Computed properties of Mg2Zr3O8 (P63mc)

The starting structure is that of Mg2Ti3O8 (P6_3mc), with Ti replaced by Zr.

How was it computed?
We optimised the atoms and lattice with plane-wave PBE in VASP, keeping the symmetry. For comparison we relaxed it with the machine-learned potential MACE-MPA-0.

Computing times, on virtual CPUs of a shared server
Method | k-points | One run
PBE (VASP) | 4×4×3 | not given
r2SCAN (VASP) | 4×4×3 | not given
PBE0@PBE (GPAW) | 2×2×2 | 3.8 min on 8 CPUs
MACE-MPA-0 | n/a | under 1 s on 1 CPU
One run is the wall time to compute the 26-atom cell from scratch, at fixed geometry with those k-points, plus any analysis of its bands, orbitals and charges, which differs between methods.

Where are the atoms?
Hexagonal, P63mc (No. 186), with a = 6.400 Å, c = 9.432 Å
O 6c (0.3404, 0.1702, 0.145), 6c (0.0372, 0.5186, 0.373), 2a (0, 0, 0.351), 2b (1/3, 2/3, 0.124)
Mg 2b (2/3, 1/3, 0.030), 2b (2/3, 1/3, 0.405)
Zr 6c (0.1641, 0.3283, 0.243)

Zr has 6 O at 2.07 to 2.19 Å.

What does the calculation predict?
Property | Method and value
Formation energy (eV/atom) | PBE gives −3.129, MACE-MPA-0 gives −3.202
Mean static permittivity | PBE gives 18.4
Bulk modulus (GPa) | PBE gives 120, MACE-MPA-0 gives 126
Long-wavelength refractive index | PBE gives 2.01
Shear modulus (GPa) | PBE gives 55, MACE-MPA-0 gives 52

What is known of its stability?
At 0 K, PBE finds no imaginary vibration at the zone centre.